Crystal record: LaPt2Ga (P63/mmc)

The starting structure is a calculated one from the Alexandria database (agm002213543).

We optimised the atoms and lattice with plane-wave r2SCAN in our DFT code, keeping the symmetry. We then ran the hybrid HISS (our DFT code) on the result. For comparison we relaxed it with PBEsol (our DFT code) and the machine-learned potential PET-OMAD-S.

Computing times, on virtual CPUs of a shared AMD EPYC server
Method | k-points | One run
r2SCAN (our DFT code) | 11×11×4 | 54 s on 1 CPU
r2SCAN (VASP) | 11×11×4 | not given
PBEsol (our DFT code) | 11×11×4 | 34 s on 1 CPU
r2SCAN+SOC (our DFT code) | 11×11×4 | 48 s on 2 CPUs
HSE06 (our DFT code) | 10×10×4 | 34 s on 12 CPUs
HISS (our DFT code) | 10×10×4 | 34 s on 12 CPUs
PET-OMAD-S | n/a | under 1 s on 1 CPU
One run is the wall time to compute the 8-atom cell from scratch, at fixed geometry with those k-points, plus any analysis of its bands, orbitals and charges, which differs between methods.

HISS tends to make a metal's bands too wide and its moments too large, so a GGA is often nearer to measurement. HISS is a doubly range-separated hybrid on PBE, with exact exchange only at middle range. The density of states is a broadened average over interpolated bands, and can be 20% or more from the value at the Fermi level itself.

The crystal is hexagonal (P63/mmc). Its primitive cell in POSCAR format:
LaPt2Ga
1.0
4.3933 0 0
-2.1967 3.8047 0
0 0 9.9395
Ga La Pt
2 2 4
Direct
0 0 0
0 0 0.5
0.3333 0.6667 0.25
0.6667 0.3333 0.75
0.3333 0.6667 0.5661
0.6667 0.3333 0.4339
0.6667 0.3333 0.0661
0.3333 0.6667 0.9339

At 0 K, PBEsol finds no imaginary vibration at the zone centre.

Property | r2SCAN | PBEsol | PET-OMAD-S | HISS
Formation energy (eV/atom) | −1.075 | −0.965 | −0.941 | n/a
Volume per atom (Å³) | 20.77 | 20.10 | 20.48 | n/a
Bulk modulus (GPa) | n/a | 113 | 103 | n/a
Density of states at E_F (states/eV per atom) | 0.45 | 0.45 | n/a | 0.38
Shear modulus (GPa) | n/a | 39 | 26 | n/a
Debye temperature from elasticity (K) | n/a | 218 | 180 | n/a
Highest phonon at Γ (cm⁻¹) | n/a | 194 | 182 | n/a

It has no band gap in r2SCAN. It has none in HSE06 or HISS either.